Relaxed structures: Cs3RbIr2Cl2Br10

Hydrostatic pressure was applied to Cs3RbIr2Cl2Br10. The atoms and the lattice relaxed at each pressure.

Cs3RbIr2Cl2Br10 (Pmm2), at 2 GPa, spin-polarized, relaxed in r2SCAN (VASP):
{"group": "Pmm2", "cell": {"a": 7.178, "b": 7.198, "c": 10.347}, "sites": [["Br", "1a", 0, 0, 0.9918], ["Br", "1d", 0.5, 0.5, 0.4862], ["Br", "4i", 0.2458, 0.242, 0.7536], ["Br", "4i", 0.2577, 0.2548, 0.246], ["Cl", "1a", 0, 0, 0.5254], ["Cl", "1d", 0.5, 0.5, 0.0194], ["Cs", "1b", 0, 0.5, 0.5001], ["Cs", "1b", 0, 0.5, 0.9994], ["Cs", "1c", 0.5, 0, 0.4997], ["Ir", "1a", 0, 0, 0.7533], ["Ir", "1d", 0.5, 0.5, 0.2463], ["Rb", "1c", 0.5, 0, 0.0001]]}

Cs3RbIr2Cl2Br10 (Pmm2), at 2 GPa, spin-polarized, relaxed in PBEsol (VASP):
{"group": "Pmm2", "cell": {"a": 7.059, "b": 7.077, "c": 10.166}, "sites": [["Br", "1a", 0, 0, 0.9939], ["Br", "1d", 0.5, 0.5, 0.4891], ["Br", "4i", 0.2482, 0.2447, 0.753], ["Br", "4i", 0.2551, 0.2523, 0.2465], ["Cl", "1a", 0, 0, 0.5227], ["Cl", "1d", 0.5, 0.5, 0.0176], ["Cs", "1b", 0, 0.5, 0.5], ["Cs", "1b", 0, 0.5, 0.9994], ["Cs", "1c", 0.5, 0, 0.4996], ["Ir", "1a", 0, 0, 0.7527], ["Ir", "1d", 0.5, 0.5, 0.2468], ["Rb", "1c", 0.5, 0, 0.9999]]}

Cs3RbIr2Cl2Br10 (Pmm2), at 4 GPa, spin-polarized, relaxed in r2SCAN (VASP):
{"group": "Pmm2", "cell": {"a": 7.031, "b": 7.048, "c": 10.11}, "sites": [["Br", "1a", 0, 0, 0.9954], ["Br", "1d", 0.5, 0.5, 0.4911], ["Br", "4i", 0.25, 0.246, 0.7535], ["Br", "4i", 0.2538, 0.2505, 0.2465], ["Cl", "1a", 0, 0, 0.5196], ["Cl", "1d", 0.5, 0.5, 0.0149], ["Cs", "1b", 0, 0.5, 0.5002], ["Cs", "1b", 0, 0.5, 0.9996], ["Cs", "1c", 0.5, 0, 0.4998], ["Ir", "1a", 0, 0, 0.7524], ["Ir", "1d", 0.5, 0.5, 0.2467], ["Rb", "1c", 0.5, 0, 0.0001]]}

Cs3RbIr2Cl2Br10 (Pmm2), at 4 GPa, spin-polarized, relaxed in PBEsol (VASP):
{"group": "Pmm2", "cell": {"a": 6.918, "b": 6.932, "c": 9.939}, "sites": [["Br", "1a", 0, 0, 0.9974], ["Br", "1d", 0.5, 0.5, 0.494], ["Br", "4i", 0.2512, 0.248, 0.247], ["Br", "4i", 0.2524, 0.2487, 0.7531], ["Cl", "1a", 0, 0, 0.5168], ["Cl", "1d", 0.5, 0.5, 0.0131], ["Cs", "1b", 0, 0.5, 0.5001], ["Cs", "1b", 0, 0.5, 0.9997], ["Cs", "1c", 0.5, 0, 0.4998], ["Ir", "1a", 0, 0, 0.7517], ["Ir", "1d", 0.5, 0.5, 0.2472], ["Rb", "1c", 0.5, 0, 0]]}

Cs3RbIr2Cl2Br10 (Pmm2), at 8 GPa, spin-polarized, relaxed in r2SCAN (VASP):
{"group": "Pmm2", "cell": {"a": 6.845, "b": 6.859, "c": 9.794}, "sites": [["Br", "1a", 0, 0, 0.9997], ["Br", "1d", 0.5, 0.5, 0.4971], ["Br", "4i", 0.2493, 0.2455, 0.2472], ["Br", "4i", 0.2549, 0.2507, 0.7537], ["Cl", "1a", 0, 0, 0.5118], ["Cl", "1d", 0.5, 0.5, 0.0089], ["Cs", "1b", 0, 0.5, 0], ["Cs", "1b", 0, 0.5, 0.5003], ["Cs", "1c", 0.5, 0, 0.5002], ["Ir", "1a", 0, 0, 0.7511], ["Ir", "1d", 0.5, 0.5, 0.2471], ["Rb", "1c", 0.5, 0, 0.0003]]}

Cs3RbIr2Cl2Br10 (Pmm2), at 8 GPa, spin-polarized, relaxed in PBEsol (VASP) (doubtful):
{"group": "Pmm2", "cell": {"a": 6.738, "b": 6.75, "c": 9.64}, "sites": [["Br", "1a", 0, 0, 0.0014], ["Br", "1d", 0.5, 0.5, 0.4998], ["Br", "4i", 0.2467, 0.243, 0.2477], ["Br", "4i", 0.2573, 0.2533, 0.7533], ["Cl", "1a", 0, 0, 0.509], ["Cl", "1d", 0.5, 0.5, 0.0072], ["Cs", "1b", 0, 0.5, 0.0001], ["Cs", "1b", 0, 0.5, 0.5003], ["Cs", "1c", 0.5, 0, 0.5002], ["Ir", "1a", 0, 0, 0.7501], ["Ir", "1d", 0.5, 0.5, 0.2476], ["Rb", "1c", 0.5, 0, 0.0004]]}
